Relaxed structures: Pt2SSeTe2

In Pt2SSeTe2, every Pt atom was replaced by Zr, Mo, Sn or Hf. Each began in the structure of Pt2SSeTe2, and the atoms and the lattice relaxed within its symmetry.

Pt2SSeTe2 (P3m1), relaxed in rev-vdW-DF2 (VASP):
{"group": "P3m1", "cell": {"a": 3.899, "c": 9.916}, "sites": [["Pt", "1b", "1/3", "2/3", 0.4999], ["Pt", "1b", "1/3", "2/3", 0.987], ["S", "1a", 0, 0, 0.8709], ["Se", "1a", 0, 0, 0.3706], ["Te", "1c", "2/3", "1/3", 0.1285], ["Te", "1c", "2/3", "1/3", 0.6431]]}

Zr2SSeTe2 (P3m1), relaxed in rev-vdW-DF2 (VASP):
{"group": "P3m1", "cell": {"a": 3.817, "c": 12.799}, "sites": [["S", "1a", 0, 0, 0.8806], ["Se", "1a", 0, 0, 0.3723], ["Te", "1c", "2/3", "1/3", 0.1327], ["Te", "1c", "2/3", "1/3", 0.6405], ["Zr", "1b", "1/3", "2/3", 0.4916], ["Zr", "1b", "1/3", "2/3", 0.9824]]}

Sn2SSeTe2 (P3m1), relaxed in rev-vdW-DF2 (VASP):
{"group": "P3m1", "cell": {"a": 3.932, "c": 12.621}, "sites": [["S", "1a", 0, 0, 0.8713], ["Se", "1a", 0, 0, 0.3681], ["Sn", "1b", "1/3", "2/3", 0.4953], ["Sn", "1b", "1/3", "2/3", 0.9857], ["Te", "1c", "2/3", "1/3", 0.1348], ["Te", "1c", "2/3", "1/3", 0.6448]]}

Hf2SSeTe2 (P3m1), relaxed in rev-vdW-DF2 (VASP):
{"group": "P3m1", "cell": {"a": 3.795, "c": 12.827}, "sites": [["Hf", "1b", "1/3", "2/3", 0.4921], ["Hf", "1b", "1/3", "2/3", 0.9828], ["S", "1a", 0, 0, 0.8818], ["Se", "1a", 0, 0, 0.3742], ["Te", "1c", "2/3", "1/3", 0.1305], ["Te", "1c", "2/3", "1/3", 0.6385]]}

Sn2SSeTe2 (P3m1), held on the lattice of Pt2SSeTe2, relaxed in rev-vdW-DF2 (VASP):
{"group": "P3m1", "cell": {"a": 3.899, "c": 9.917}, "sites": [["S", "1a", 0, 0, 0.8462], ["Se", "1a", 0, 0, 0.3465], ["Sn", "1b", "1/3", "2/3", 0.4989], ["Sn", "1b", "1/3", "2/3", 0.9823], ["Te", "1c", "2/3", "1/3", 0.1552], ["Te", "1c", "2/3", "1/3", 0.6709]]}
